Computed properties of BaSBr (C2/m)

BaSBr was derived from BaSF (C2/m) by replacing F by Br.

HSE06: hybrid DFT (VASP), gave the structure
r2SCAN: meta-GGA DFT (VASP), relaxed for itself
PET-MAD-S 1.6: machine-learned potential, relaxed for itself

Computing times, on virtual CPUs of a shared Intel Xeon server
Method | k-points | One run
HSE06 (VASP) | 3×3×2 | not given
r2SCAN (VASP) | 5×5×3 | not given
GLLB-SC (GPAW) | 5×5×3 | 2.9 min on 2 CPUs
TASK (VASP) | 5×5×3 | not given
DD-RSH-CAM (VASP) | 3×3×2 | not given
PET-MAD-S 1.6 | n/a | under 1 s on 1 CPU
One run is the wall time to compute the 6-atom cell from scratch, at fixed geometry with those k-points, plus any analysis of its bands, orbitals and charges, which differs between methods. One run of DD-RSH-CAM (VASP) leaves out the run for its permittivity. Semilocal runs correct the energies, forces and stresses of HSE06 (VASP) for a coarse k-mesh, and a single run's time leaves them out.

A machine-learned potential finds that this structure, once disturbed, distorts and gains at least 132 meV per atom. The formation energy's elemental references include the Br2 molecule and the S8 molecule. The HSE06 k-mesh is coarse, which can put its gap about 0.05 eV off.

Band gap (eV): HSE06 gives 2.83, r2SCAN gives 2.26
Formation energy (eV/atom): HSE06 gives −1.898, r2SCAN gives −2.023, PET-MAD-S 1.6 gives −2.067
Volume per atom (Å³): HSE06 gives 35.26, r2SCAN gives 33.93, PET-MAD-S 1.6 gives 34.18
Harmonic-mean electron mass (m_e): HSE06 gives 0.641, r2SCAN gives 0.701
Harmonic-mean hole mass (m_e): HSE06 gives 2.34, r2SCAN gives 2.76

In HSE06 the gap is indirect. TASK in the program VASP disagrees on the harmonic-mean electron mass, giving 1.201 m_e. GLLB-SC in the program GPAW disagrees on the band gap, giving 4.05 eV.

At 0 K, PBEsol in the program VASP finds it unstable against strain.

The crystal is monoclinic (C2/m). Its primitive cell in extended XYZ format, in Å:
6
Lattice="3.7115 -3.5142 0.2963 3.7115 3.5142 0.2963 -1.4479 0 7.9938" pbc="T T T"
Br 3.711 -1.815 0.296
Br 3.711 1.815 0.296
S 2.328 0 3.471
S 3.648 0 5.115
Ba 0.718 0 6.153
Ba 5.257 0 2.434